Relaxed structures: LaPt4Ga6

In LaPt4Ga6, one Pt atom in 12 (8-fold site) was replaced by Cu, Pd or Au. All runs used one cell of 33 atoms, in which the atoms and the lattice relaxed.

LaPt4Ga6 (P-6m2), relaxed in HISS:
{"group": "P-6m2", "cell": {"a": 7.329, "c": 4.043}, "sites": [["Ga", "3j", 0.5328, 0.0656, 0], ["Ga", "3k", 0.1983, 0.3967, 0.5], ["La", "1a", 0, 0, 0], ["Pt", "1c", "1/3", "2/3", 0], ["Pt", "3k", 0.4068, 0.2034, 0.5]]}

Cu substituting for Pt (8-fold site) in LaPt4Ga6 (P-6m2), 1 in 12, relaxed in r2SCAN:
33
Lattice="3.6734 -6.366 -4.054 -7.3499 -0.0017 -4.054 3.6727 6.3613 -4.0471" pbc="T T T"
La -3.681 -6.348 -8.098
Ga -1.47 -3.399 -8.102
La 0.009 -0.011 -8.103
Ga -3.656 0.413 -8.101
Ga 3.678 0.418 -8.103
Ga -2.191 2.951 -8.106
Pt -1.408 -5.092 -6.083
Cu 1.346 -5.024 -6.08
Ga 3.623 -3.863 -6.086
Ga -3.66 -3.841 -6.068
Pt 0.028 -2.604 -6.077
Ga -5.169 -1.262 -6.08
Ga -2.182 -1.28 -6.092
Ga 2.192 -1.263 -6.074
Ga 5.159 -1.274 -6.072
Pt -5.125 1.285 -6.086
Pt -2.227 1.28 -6.061
Pt 2.232 1.291 -6.063
Pt 5.123 1.282 -6.092
Ga 0.004 2.527 -6.081
Pt -3.68 3.779 -6.09
Pt 3.669 3.789 -6.066
Ga -1.489 5.09 -6.078
Ga 1.478 5.151 -6.067
Ga -1.469 -3.397 -4.058
Ga 1.47 -3.405 -4.054
Pt -3.669 -2.115 -4.053
Pt 3.669 -2.133 -4.053
La -0.021 -0.009 -4.061
Ga -3.668 0.426 -4.051
Ga -2.202 2.963 -4.05
Ga 2.202 2.968 -4.049
Pt 0.002 4.238 -4.049

Cu substituting for Pt (8-fold site) in LaPt4Ga6 (P-6m2), 1 in 12, relaxed in PBEsol:
33
Lattice="3.6542 -6.3326 -4.0331 -7.3113 -0.0017 -4.0331 3.6539 6.3287 -4.0271" pbc="T T T"
La -3.66 -6.315 -8.055
Ga -1.463 -3.381 -8.062
La 0.01 -0.011 -8.062
Ga -3.639 0.412 -8.059
Ga 3.663 0.419 -8.064
Ga -2.18 2.938 -8.065
Pt -1.399 -5.062 -6.051
Ga 3.602 -3.854 -6.055
Ga -2.163 -1.269 -6.061
Pt -5.097 1.281 -6.055
Pt 5.094 1.278 -6.059
Ga 0.004 2.509 -6.051
Pt -3.66 3.757 -6.059
Cu 1.341 -4.998 -6.049
Ga -3.641 -3.828 -6.036
Pt 0.026 -2.594 -6.046
Ga -5.147 -1.253 -6.049
Ga 2.175 -1.252 -6.044
Ga 5.136 -1.264 -6.041
Pt -2.218 1.275 -6.032
Pt 2.223 1.286 -6.033
Pt 3.649 3.768 -6.036
Ga -1.486 5.068 -6.047
Ga 1.48 5.133 -6.036
Ga -1.461 -3.379 -4.035
Ga 1.461 -3.391 -4.035
Pt -3.65 -2.101 -4.032
Pt 3.648 -2.123 -4.033
La -0.019 -0.009 -4.042
Ga -3.645 0.427 -4.029
Ga -2.19 2.943 -4.027
Ga 2.19 2.953 -4.029
Pt 0 4.218 -4.029

Cu substituting for Pt (8-fold site) in LaPt4Ga6 (P-6m2), 1 in 12, relaxed in HSE06:
33
Lattice="3.6772 -6.3657 -4.0622 -7.3515 0.0017 -4.0622 3.6723 6.3606 -4.0585" pbc="T T T"
La -3.676 -6.342 -8.116
Ga -1.464 -3.394 -8.118
Ga 1.464 -3.378 -8.13
Pt -3.674 -2.128 -8.124
La 0.011 -0.01 -8.122
Ga -3.645 0.419 -8.119
Ga 3.655 0.416 -8.114
Ga -2.188 2.943 -8.125
Pt -1.402 -5.088 -6.1
Cu 1.353 -5.024 -6.093
Ga 3.65 -3.853 -6.1
Ga -3.662 -3.843 -6.083
Pt 0.03 -2.607 -6.085
Ga -5.17 -1.259 -6.093
Ga -2.178 -1.273 -6.103
Ga 2.189 -1.26 -6.085
Ga 5.168 -1.269 -6.087
Pt -5.115 1.292 -6.107
Pt -2.232 1.289 -6.062
Pt 2.236 1.295 -6.067
Pt 5.117 1.282 -6.119
Ga 0.003 2.52 -6.094
Pt -3.684 3.777 -6.114
Pt 3.673 3.777 -6.075
Ga -1.494 5.095 -6.096
Ga 1.481 5.127 -6.081
Ga -1.468 -3.4 -4.067
Ga 1.471 -3.382 -4.052
Pt -3.669 -2.12 -4.061
La -0.02 -0.011 -4.069
Ga -3.688 0.418 -4.071
Ga 2.2 2.97 -4.06
Pt -0.002 4.241 -4.06

Pd substituting for Pt (8-fold site) in LaPt4Ga6 (P-6m2), 1 in 12, relaxed in r2SCAN:
33
Lattice="3.6946 -6.3808 -4.046 -7.3733 0.0092 -4.046 3.6791 6.3724 -4.0468" pbc="T T T"
Ga -1.475 -3.396 -8.09
Ga 1.474 -3.389 -8.092
La 0.003 -0.001 -8.093
Ga -3.677 0.426 -8.093
Ga 3.673 0.419 -8.093
Ga -2.207 2.973 -8.092
La -3.681 6.379 -8.085
Pt -1.444 -5.088 -6.069
Pd 1.434 -5.076 -6.069
Ga 3.689 -3.859 -6.071
Ga -3.682 -3.841 -6.07
Pt 0.006 -2.577 -6.069
Ga -5.178 -1.258 -6.069
Ga -2.193 -1.262 -6.068
Ga 2.201 -1.269 -6.072
Ga 5.183 -1.277 -6.07
Pt -5.131 1.297 -6.076
Pt -2.235 1.294 -6.058
Pt 2.237 1.29 -6.063
Pt 5.136 1.28 -6.081
Ga 0.003 2.531 -6.069
Pt -3.693 3.8 -6.076
Pt 3.685 3.787 -6.063
Ga -1.495 5.11 -6.067
Ga 1.492 5.117 -6.068
La 0.009 -0.01 -4.054
Ga -1.475 -3.396 -4.049
Ga 1.475 -3.392 -4.047
Pt -3.685 -2.12 -4.047
Pt 3.689 -2.13 -4.046
Ga -3.698 0.428 -4.045
Ga 2.2 2.978 -4.047
Pt -0.006 4.252 -4.047

Pd substituting for Pt (8-fold site) in LaPt4Ga6 (P-6m2), 1 in 12, relaxed in PBEsol:
33
Lattice="3.6762 -6.3498 -4.0254 -7.3372 0.0088 -4.0254 3.6614 6.3417 -4.0263" pbc="T T T"
La 0.003 -0.001 -8.051
Ga -3.661 0.425 -8.052
Ga 3.659 0.418 -8.055
Ga -2.198 2.959 -8.051
Ga -1.47 -3.38 -8.049
Ga 1.468 -3.377 -8.048
La -3.661 6.346 -8.043
Pt -1.434 -5.06 -6.037
Pd 1.425 -5.05 -6.038
Ga -3.665 -3.829 -6.039
Ga 3.667 -3.85 -6.04
Pt 0.005 -2.569 -6.039
Ga -2.177 -1.253 -6.038
Ga 2.184 -1.258 -6.043
Ga 5.163 -1.266 -6.04
Ga -5.158 -1.249 -6.038
Pt -5.104 1.292 -6.044
Pt -2.228 1.29 -6.028
Pt 2.23 1.286 -6.035
Pt 5.107 1.277 -6.05
Ga 0.002 2.512 -6.038
Pt -3.674 3.777 -6.043
Pt 3.667 3.766 -6.034
Ga -1.494 5.089 -6.035
Ga 1.492 5.1 -6.037
Ga -1.469 -3.378 -4.028
Ga 1.467 -3.38 -4.03
Pt -3.668 -2.109 -4.025
Pt 3.669 -2.119 -4.026
La 0.011 -0.01 -4.035
Ga -3.677 0.428 -4.021
Ga 2.191 2.963 -4.026
Pt -0.004 4.23 -4.026

Pd substituting for Pt (8-fold site) in LaPt4Ga6 (P-6m2), 1 in 12, relaxed in HSE06:
33
Lattice="3.6958 -6.375 -4.0578 -7.3688 0.0131 -4.0578 3.6736 6.3629 -4.0589" pbc="T T T"
Ga -1.472 -3.389 -8.113
Ga 1.471 -3.383 -8.115
Pt 3.685 -2.127 -8.116
La 0.007 -0.003 -8.116
Ga -3.674 0.429 -8.117
Ga 3.666 0.419 -8.118
Ga -2.208 2.969 -8.115
Pt -1.435 -5.078 -6.088
Pd 1.437 -5.07 -6.087
Ga 3.694 -3.855 -6.09
Ga -3.678 -3.836 -6.087
Pt 0.007 -2.58 -6.086
Ga -5.175 -1.253 -6.087
Ga -2.19 -1.258 -6.086
Ga 2.199 -1.266 -6.09
Ga 5.185 -1.276 -6.089
Pt -5.121 1.303 -6.095
Pt -2.24 1.298 -6.073
Pt 2.241 1.292 -6.079
Pt 5.125 1.279 -6.102
Ga 0.002 2.524 -6.086
Pt -3.693 3.789 -6.096
Pt 3.681 3.772 -6.08
Ga -1.499 5.105 -6.085
Ga 1.491 5.104 -6.085
Ga -1.474 -3.392 -4.061
Ga 1.471 -3.385 -4.059
Pt -3.681 -2.114 -4.058
Pt 3.686 -2.13 -4.058
La -7.351 0.01 -4.05
La 0.012 -0.013 -4.066
Ga -3.701 0.432 -4.057
Ga 2.196 2.974 -4.059

Au substituting for Pt (8-fold site) in LaPt4Ga6 (P-6m2), 1 in 12, relaxed in r2SCAN:
33
Lattice="3.7158 -6.4065 -4.0423 -7.4061 0.0147 -4.0423 3.6903 6.3918 -4.0423" pbc="T T T"
Ga -1.469 -3.395 -8.084
Ga 1.463 -3.337 -8.123
Pt -3.681 -2.117 -8.086
Pt 3.699 -2.136 -8.085
La -0.001 0.001 -8.085
Ga -3.675 0.43 -8.085
Ga -2.21 2.968 -8.084
Ga 2.206 2.97 -8.086
Pt -0.007 4.247 -8.083
Ga 3.622 0.401 -8.046
Pt -1.446 -5.109 -6.074
Au 1.483 -5.117 -6.063
Ga -3.692 -3.857 -6.066
Ga 3.777 -3.83 -6.065
Pt 0.011 -2.586 -6.053
Ga -5.196 -1.262 -6.063
Ga -2.196 -1.265 -6.061
Ga 2.205 -1.276 -6.058
Ga 5.217 -1.265 -6.068
Pt -5.15 1.305 -6.086
Pt 5.156 1.286 -6.097
Ga -0.012 2.521 -6.059
Pt -3.717 3.825 -6.098
Ga -1.508 5.135 -6.069
Ga 1.49 5.051 -6.062
Pt -2.252 1.299 -6.03
Pt 2.235 1.292 -6.029
Pt 3.701 3.793 -6.041
Ga -3.769 0.396 -4.078
Ga 1.488 -3.341 -4.006
La -7.387 0.013 -4.036
La 0.011 -0.016 -4.049
Ga 2.197 2.993 -4.042

Au substituting for Pt (8-fold site) in LaPt4Ga6 (P-6m2), 1 in 12, relaxed in PBEsol:
33
Lattice="3.6933 -6.3699 -4.025 -7.3631 0.0136 -4.025 3.6698 6.3562 -4.0249" pbc="T T T"
Ga -1.46 -3.379 -8.052
Ga 1.454 -3.326 -8.084
Pt -3.661 -2.106 -8.052
Ga -3.654 0.43 -8.051
Pt 3.679 -2.124 -8.05
La -0.001 0 -8.05
Ga 3.608 0.403 -8.015
Ga -2.199 2.95 -8.049
Ga 2.196 2.954 -8.048
Pt -0.007 4.224 -8.048
Pt -5.12 1.298 -6.059
Pt 5.123 1.282 -6.069
Pt -3.696 3.799 -6.07
Pt -1.435 -5.076 -6.047
Au 1.468 -5.085 -6.037
Ga -3.671 -3.842 -6.04
Ga 3.746 -3.819 -6.04
Pt 0.009 -2.576 -6.028
Ga -5.17 -1.253 -6.037
Ga -2.178 -1.256 -6.034
Ga 2.187 -1.265 -6.033
Ga 5.191 -1.254 -6.043
Pt -2.242 1.292 -6.006
Pt 2.225 1.287 -6.005
Ga -0.012 2.501 -6.032
Pt 3.68 3.771 -6.016
Ga 1.487 5.035 -6.035
Ga -1.505 5.108 -6.042
Ga -3.741 0.399 -4.057
Ga 1.477 -3.329 -3.993
La -7.341 0.011 -4.018
La 0.013 -0.018 -4.032
Ga 2.188 2.974 -4.025

Au substituting for Pt (8-fold site) in LaPt4Ga6 (P-6m2), 1 in 12, relaxed in HSE06:
33
Lattice="3.7085 -6.3997 -4.0546 -7.3966 0.0118 -4.0546 3.688 6.3879 -4.0545" pbc="T T T"
Ga -1.466 -3.392 -8.108
Ga 1.458 -3.329 -8.148
Pt -3.675 -2.116 -8.111
Pt 3.693 -2.132 -8.109
La 0.001 -0.001 -8.109
Ga -3.666 0.429 -8.109
Ga 3.612 0.402 -8.071
Ga -2.205 2.96 -8.11
Ga 2.205 2.966 -8.11
Pt -0.005 4.241 -8.107
Pt -1.439 -5.101 -6.095
Au 1.472 -5.109 -6.082
Ga -3.692 -3.859 -6.084
Ga 3.772 -3.826 -6.084
Pt 0.01 -2.591 -6.069
Ga -5.191 -1.262 -6.082
Ga -2.192 -1.261 -6.08
Ga 2.196 -1.272 -6.076
Ga 5.215 -1.258 -6.086
Pt -5.134 1.307 -6.105
Pt 5.141 1.29 -6.119
Ga -0.012 2.513 -6.077
Pt -3.711 3.811 -6.119
Pt 3.698 3.781 -6.059
Ga 1.491 5.046 -6.079
Ga -1.509 5.133 -6.088
Pt -2.255 1.303 -6.045
Pt 2.241 1.296 -6.045
La 0.01 -0.017 -4.059
Ga -3.766 0.392 -4.093
Ga 2.197 2.99 -4.055
Ga 1.486 -3.335 -4.017
La -7.377 0.012 -4.05

Au substituting for Pt (8-fold site) in LaPt4Ga6 (P-6m2), 1 in 12, relaxed in HISS:
33
Lattice="3.6931 -6.3709 -4.0418 -7.364 0.0129 -4.0418 3.6711 6.3585 -4.0424" pbc="T T T"
Ga -1.457 -3.374 -8.086
Ga 1.449 -3.308 -8.123
Pt -3.656 -2.105 -8.088
Pt 3.674 -2.12 -8.084
La 0.001 0 -8.084
Ga -3.645 0.427 -8.083
Ga -2.192 2.944 -8.085
Ga 2.193 2.95 -8.082
Pt -0.004 4.219 -8.08
Ga 3.59 0.4 -8.045
Pt -1.425 -5.072 -6.078
Au 1.463 -5.083 -6.063
Ga -3.674 -3.837 -6.064
Ga 3.759 -3.804 -6.067
Ga -5.162 -1.258 -6.063
Ga -2.185 -1.257 -6.062
Ga 2.187 -1.269 -6.057
Ga 5.19 -1.255 -6.068
Pt -5.106 1.303 -6.088
Pt 5.114 1.285 -6.103
Ga -0.011 2.504 -6.058
Pt -3.693 3.791 -6.104
Ga 1.481 5.018 -6.059
Ga -1.5 5.112 -6.069
Pt 0.009 -2.587 -6.048
Pt -2.248 1.3 -6.024
Pt 2.235 1.291 -6.022
Pt 3.682 3.758 -6.038
Ga -3.753 0.387 -4.082
Ga 1.482 -3.314 -4.002
La -7.344 0.015 -4.039
La 0.008 -0.018 -4.045
Ga 2.182 2.979 -4.042
